Relaxed structures: V2W3C2N3

In V2W3C2N3, one W atom in 12 (site 3 of 3) was replaced by Mo or Sb. All runs used one cell of 40 atoms, in which the atoms and the lattice relaxed.

V2W3C2N3 (P3m1), relaxed in HSE12:
{"group": "P3m1", "cell": {"a": 2.829, "c": 13.662}, "sites": [["C", "1a", 0, 0, 0.4074], ["C", "1a", 0, 0, 0.9967], ["N", "1a", 0, 0, 0.2013], ["N", "1a", 0, 0, 0.6023], ["N", "1a", 0, 0, 0.7928], ["V", "1b", "1/3", "2/3", 0.5055], ["V", "1b", "1/3", "2/3", 0.6941], ["W", "1b", "1/3", "2/3", 0.0988], ["W", "1b", "1/3", "2/3", 0.3079], ["W", "1b", "1/3", "2/3", 0.8932]]}

Mo substituting for W (site 3 of 3) in V2W3C2N3 (P3m1), 1 in 12, relaxed in r2SCAN:
{"group": "P3m1", "cell": {"a": 5.7, "c": 13.758}, "sites": [["C", "1b", "1/3", "2/3", 0.4066], ["C", "1b", "1/3", "2/3", 0.9971], ["C", "3d", 0.3331, 0.1666, 0.4065], ["C", "3d", 0.3342, 0.1671, 0.9966], ["Mo", "1a", 0, 0, 0.0988], ["N", "1b", "1/3", "2/3", 0.2009], ["N", "1b", "1/3", "2/3", 0.6021], ["N", "1b", "1/3", "2/3", 0.7931], ["N", "3d", 0.3332, 0.1666, 0.6021], ["N", "3d", 0.3333, 0.1666, 0.7933], ["N", "3d", 0.3353, 0.1677, 0.2017], ["V", "1a", 0, 0, 0.5054], ["V", "1a", 0, 0, 0.6945], ["V", "3d", 0.0001, 0.5, 0.5054], ["V", "3d", 0.0002, 0.5001, 0.6944], ["W", "1a", 0, 0, 0.3072], ["W", "1a", 0, 0, 0.894], ["W", "3d", 0.5001, 0.0002, 0.0986], ["W", "3d", 0.5001, 0.0003, 0.8937], ["W", "3d", 0.5002, 0.0003, 0.3077]]}

Mo substituting for W (site 3 of 3) in V2W3C2N3 (P3m1), 1 in 12, relaxed in PBEsol:
{"group": "P3m1", "cell": {"a": 5.671, "c": 13.698}, "sites": [["C", "1b", "1/3", "2/3", 0.4074], ["C", "1b", "1/3", "2/3", 0.9969], ["C", "3d", 0.3331, 0.1666, 0.4072], ["C", "3d", 0.3339, 0.167, 0.9965], ["Mo", "1a", 0, 0, 0.0989], ["N", "1b", "1/3", "2/3", 0.2013], ["N", "1b", "1/3", "2/3", 0.6018], ["N", "1b", "1/3", "2/3", 0.7922], ["N", "3d", 0.3332, 0.1666, 0.6018], ["N", "3d", 0.3333, 0.1666, 0.7923], ["N", "3d", 0.335, 0.1675, 0.202], ["V", "1a", 0, 0, 0.5058], ["V", "1a", 0, 0, 0.6946], ["V", "3d", 0.0001, 0.5, 0.5058], ["V", "3d", 0.0002, 0.5001, 0.6946], ["W", "1a", 0, 0, 0.3071], ["W", "1a", 0, 0, 0.8935], ["W", "3d", 0.5001, 0.0002, 0.8934], ["W", "3d", 0.5001, 0.0003, 0.0989], ["W", "3d", 0.5002, 0.0003, 0.3076]]}

Mo substituting for W (site 3 of 3) in V2W3C2N3 (P3m1), 1 in 12, relaxed in HSE06:
{"group": "P3m1", "cell": {"a": 5.667, "c": 13.678}, "sites": [["C", "1b", "1/3", "2/3", 0.4072], ["C", "1b", "1/3", "2/3", 0.997], ["C", "3d", 0.3331, 0.1666, 0.4071], ["C", "3d", 0.3339, 0.167, 0.9966], ["Mo", "1a", 0, 0, 0.0989], ["N", "1b", "1/3", "2/3", 0.201], ["N", "1b", "1/3", "2/3", 0.6022], ["N", "1b", "1/3", "2/3", 0.7928], ["N", "3d", 0.3332, 0.1666, 0.793], ["N", "3d", 0.3332, 0.1666, 0.6022], ["N", "3d", 0.3349, 0.1675, 0.2016], ["V", "1a", 0, 0, 0.5054], ["V", "1a", 0, 0, 0.6942], ["V", "3d", 0.0001, 0.5, 0.5054], ["V", "3d", 0.0001, 0.5001, 0.6942], ["W", "1a", 0, 0, 0.3072], ["W", "1a", 0, 0, 0.8938], ["W", "3d", 0.5, 0, 0.0988], ["W", "3d", 0.5001, 0.0002, 0.8934], ["W", "3d", 0.5001, 0.0003, 0.3078]]}

Sb substituting for W (site 3 of 3) in V2W3C2N3 (P3m1), 1 in 12, relaxed in r2SCAN:
{"group": "P3m1", "cell": {"a": 5.721, "c": 13.858}, "sites": [["C", "1b", "1/3", "2/3", 0.4076], ["C", "1b", "1/3", "2/3", 0.9977], ["C", "3d", 0.3339, 0.167, 0.4084], ["C", "3d", 0.3458, 0.1729, 0.9901], ["N", "1b", "1/3", "2/3", 0.1999], ["N", "1b", "1/3", "2/3", 0.6022], ["N", "1b", "1/3", "2/3", 0.7921], ["N", "3d", 0.3333, 0.1667, 0.6022], ["N", "3d", 0.3353, 0.1676, 0.7912], ["N", "3d", 0.3444, 0.1722, 0.21], ["Sb", "1a", 0, 0, 0.0917], ["V", "1a", 0, 0, 0.5059], ["V", "1a", 0, 0, 0.6938], ["V", "3d", 0.0009, 0.5004, 0.5062], ["V", "3d", 0.5001, 0.0001, 0.6937], ["W", "1a", 0, 0, 0.3087], ["W", "1a", 0, 0, 0.89], ["W", "3d", 0.0023, 0.5011, 0.0993], ["W", "3d", 0.5009, 0.0018, 0.8921], ["W", "3d", 0.5012, 0.0025, 0.3102]]}

Sb substituting for W (site 3 of 3) in V2W3C2N3 (P3m1), 1 in 12, relaxed in PBEsol:
{"group": "P3m1", "cell": {"a": 5.694, "c": 13.797}, "sites": [["C", "1b", "1/3", "2/3", 0.4086], ["C", "1b", "1/3", "2/3", 0.9974], ["C", "3d", 0.3337, 0.1669, 0.4092], ["C", "3d", 0.3467, 0.1734, 0.99], ["N", "1b", "1/3", "2/3", 0.2003], ["N", "1b", "1/3", "2/3", 0.6019], ["N", "1b", "1/3", "2/3", 0.791], ["N", "3d", 0.3333, 0.1666, 0.6019], ["N", "3d", 0.3352, 0.1676, 0.7902], ["N", "3d", 0.3452, 0.1726, 0.2105], ["Sb", "1a", 0, 0, 0.0917], ["V", "1a", 0, 0, 0.5063], ["V", "1a", 0, 0, 0.6939], ["V", "3d", 0.0008, 0.5004, 0.5067], ["V", "3d", 0.5001, 0.0001, 0.6938], ["W", "1a", 0, 0, 0.3086], ["W", "1a", 0, 0, 0.8897], ["W", "3d", 0.002, 0.501, 0.0995], ["W", "3d", 0.5008, 0.0017, 0.8915], ["W", "3d", 0.5011, 0.0022, 0.3103]]}

Sb substituting for W (site 3 of 3) in V2W3C2N3 (P3m1), 1 in 12, relaxed in HSE06:
{"group": "P3m1", "cell": {"a": 5.687, "c": 13.768}, "sites": [["C", "1b", "1/3", "2/3", 0.4081], ["C", "1b", "1/3", "2/3", 0.9978], ["C", "3d", 0.3338, 0.1669, 0.4087], ["C", "3d", 0.3457, 0.1729, 0.9906], ["N", "1b", "1/3", "2/3", 0.2004], ["N", "1b", "1/3", "2/3", 0.6024], ["N", "1b", "1/3", "2/3", 0.792], ["N", "3d", 0.3334, 0.1667, 0.6024], ["N", "3d", 0.3353, 0.1677, 0.791], ["N", "3d", 0.3435, 0.1717, 0.2093], ["Sb", "1a", 0, 0, 0.0918], ["V", "1a", 0, 0, 0.5059], ["V", "1a", 0, 0, 0.6936], ["V", "3d", 0.0007, 0.5004, 0.5061], ["V", "3d", 0.5, 0, 0.6936], ["W", "1a", 0, 0, 0.3087], ["W", "1a", 0, 0, 0.8897], ["W", "3d", 0.0019, 0.5009, 0.0997], ["W", "3d", 0.5008, 0.0017, 0.892], ["W", "3d", 0.5012, 0.0024, 0.31]]}

Sb substituting for W (site 3 of 3) in V2W3C2N3 (P3m1), 1 in 12, relaxed in HSE12:
{"group": "P3m1", "cell": {"a": 5.676, "c": 13.743}, "sites": [["C", "1b", "1/3", "2/3", 0.4082], ["C", "1b", "1/3", "2/3", 0.9977], ["C", "3d", 0.3338, 0.1669, 0.4088], ["C", "3d", 0.3454, 0.1727, 0.9907], ["N", "1b", "1/3", "2/3", 0.2005], ["N", "1b", "1/3", "2/3", 0.6025], ["N", "1b", "1/3", "2/3", 0.792], ["N", "3d", 0.3334, 0.1667, 0.6025], ["N", "3d", 0.3353, 0.1676, 0.791], ["N", "3d", 0.3429, 0.1714, 0.209], ["Sb", "1a", 0, 0, 0.0918], ["V", "1a", 0, 0, 0.5058], ["V", "1a", 0, 0, 0.6936], ["V", "3d", 0, 0.5, 0.6935], ["V", "3d", 0.0007, 0.5003, 0.506], ["W", "1a", 0, 0, 0.3088], ["W", "1a", 0, 0, 0.8897], ["W", "3d", 0.0018, 0.5009, 0.0997], ["W", "3d", 0.5008, 0.0017, 0.892], ["W", "3d", 0.5012, 0.0024, 0.31]]}
